Relaxed structures: Ni6BSi2

In Ni6BSi2, every Si atom was replaced by Ga, Sn or Pb. Each began in the structure of Ni6BSi2, and the atoms and the lattice relaxed within its symmetry.

Ni6BGa2 (P-62m), held on the lattice of Ni6BSi2, relaxed in PBE:
{"group": "P-62m", "cell": {"a": 6.131, "c": 2.858}, "sites": [["B", "1a", 0, 0, 0], ["Ga", "2d", "1/3", "2/3", 0.5], ["Ni", "3f", 0, 0.6199, 0], ["Ni", "3g", 0, 0.2364, 0.5]]}
